Relaxed structures: Hf2Ti2VN5

A uniaxial stress strained Hf2Ti2VN5 along [11-20]. Positive strain is tensile. Indices refer to the conventional cell of the ordered crystal (R-3m). The atoms and the rest of the lattice relaxed, so that the only stress is the imposed one.

Hf2Ti2VN5 (R-3m), relaxed in LAK (VASP):
{"group": "R-3m", "cell": {"a": 3.097, "c": 37.628}, "sites": [["Hf", "6c", 0, 0, 0.2974], ["N", "3a", 0, 0, 0], ["N", "6c", 0, 0, 0.1978], ["N", "6c", 0, 0, 0.4045], ["Ti", "6c", 0, 0, 0.105], ["V", "3b", 0, 0, 0.5]]}

Hf2Ti2VN5 (R-3m), -1.5% uniaxial strain along [11-20], relaxed in PBE (VASP):
{"group": "C2/m", "cell": {"a": 5.354, "b": 3.036, "c": 12.673, "beta": 97.89}, "sites": [["Hf", "4i", 0.2034, 0.5, 0.1083], ["N", "2a", 0, 0, 0], ["N", "4i", 0.0937, 0.5, 0.7843], ["N", "4i", 0.197, 0, 0.5921], ["Ti", "4i", 0.1051, 0, 0.3146], ["V", "2d", 0, 0.5, 0.5]]}

Hf2Ti2VN5 (R-3m), -3% uniaxial strain along [11-20], relaxed in PBE (VASP):
{"group": "C2/m", "cell": {"a": 5.368, "b": 2.99, "c": 12.729, "beta": 97.65}, "sites": [["Hf", "4i", 0.2042, 0.5, 0.1084], ["N", "2a", 0, 0, 0], ["N", "4i", 0.0924, 0.5, 0.784], ["N", "4i", 0.1965, 0, 0.592], ["Ti", "4i", 0.1055, 0, 0.3143], ["V", "2d", 0, 0.5, 0.5]]}

Hf2Ti2VN5 (R-3m), -4.5% uniaxial strain along [11-20], relaxed in PBE (VASP):
{"group": "C2/m", "cell": {"a": 5.383, "b": 2.944, "c": 12.785, "beta": 97.38}, "sites": [["Hf", "4i", 0.2051, 0.5, 0.1084], ["N", "2a", 0, 0, 0], ["N", "4i", 0.0912, 0.5, 0.7836], ["N", "4i", 0.1961, 0, 0.5919], ["Ti", "4i", 0.1057, 0, 0.314], ["V", "2d", 0, 0.5, 0.5]]}

Hf2Ti2VN5 (R-3m), -4.5% uniaxial strain along [11-20], relaxed in LAK (VASP):
{"group": "C2/m", "cell": {"a": 5.405, "b": 2.958, "c": 12.838, "beta": 97.43}, "sites": [["Hf", "4i", 0.2043, 0.5, 0.108], ["N", "2a", 0, 0, 0], ["N", "4i", 0.0924, 0.5, 0.7849], ["N", "4i", 0.197, 0, 0.593], ["Ti", "4i", 0.1044, 0, 0.3143], ["V", "2d", 0, 0.5, 0.5]]}

Hf2Ti2VN5 (R-3m), -4.5% uniaxial strain along [11-20], other dimensions held, relaxed in PBE (VASP):
{"group": "C2/m", "cell": {"a": 5.339, "b": 2.944, "c": 12.617, "beta": 98.11}, "sites": [["Hf", "4i", 0.2049, 0.5, 0.1086], ["N", "2a", 0, 0, 0], ["N", "4i", 0.0909, 0.5, 0.7831], ["N", "4i", 0.1958, 0, 0.5917], ["Ti", "4i", 0.1064, 0, 0.3143], ["V", "2d", 0, 0.5, 0.5]]}
